Relaxed structures: FePt2Ni4

Biaxial strain was applied to FePt2Ni4 in the (0001) plane. Positive strain is tensile. Indices refer to the conventional cell of the ordered crystal (R-3m). The atoms and the rest of the lattice relaxed, so that the only stress is the imposed one.

FePt2Ni4 (R-3m), -0.8% biaxial strain in the (0001) plane, spin-polarized, relaxed in PBE:
{"group": "R-3m", "cell": {"a": 2.632, "c": 44.189}, "sites": [["Fe", "3b", 0, 0, 0.5], ["Ni", "6c", 0, 0, 0.0663], ["Ni", "6c", 0, 0, 0.3555], ["Pt", "6c", 0, 0, 0.2167]]}

FePt2Ni4 (R-3m), -1.6% biaxial strain in the (0001) plane, spin-polarized, relaxed in PBE:
{"group": "R-3m", "cell": {"a": 2.611, "c": 44.44}, "sites": [["Fe", "3b", 0, 0, 0.5], ["Ni", "6c", 0, 0, 0.0663], ["Ni", "6c", 0, 0, 0.3554], ["Pt", "6c", 0, 0, 0.2168]]}

FePt2Ni4 (R-3m), -2.4% biaxial strain in the (0001) plane, spin-polarized, relaxed in PBE:
{"group": "R-3m", "cell": {"a": 2.59, "c": 44.689}, "sites": [["Fe", "3b", 0, 0, 0.5], ["Ni", "6c", 0, 0, 0.0662], ["Ni", "6c", 0, 0, 0.3554], ["Pt", "6c", 0, 0, 0.2168]]}

FePt2Ni4 (R-3m), -2.4% biaxial strain in the (0001) plane, other dimensions held, spin-polarized, relaxed in PBE:
{"group": "R-3m", "cell": {"a": 2.59, "c": 43.941}, "sites": [["Fe", "3b", 0, 0, 0.5], ["Ni", "6c", 0, 0, 0.0662], ["Ni", "6c", 0, 0, 0.3554], ["Pt", "6c", 0, 0, 0.2168]]}
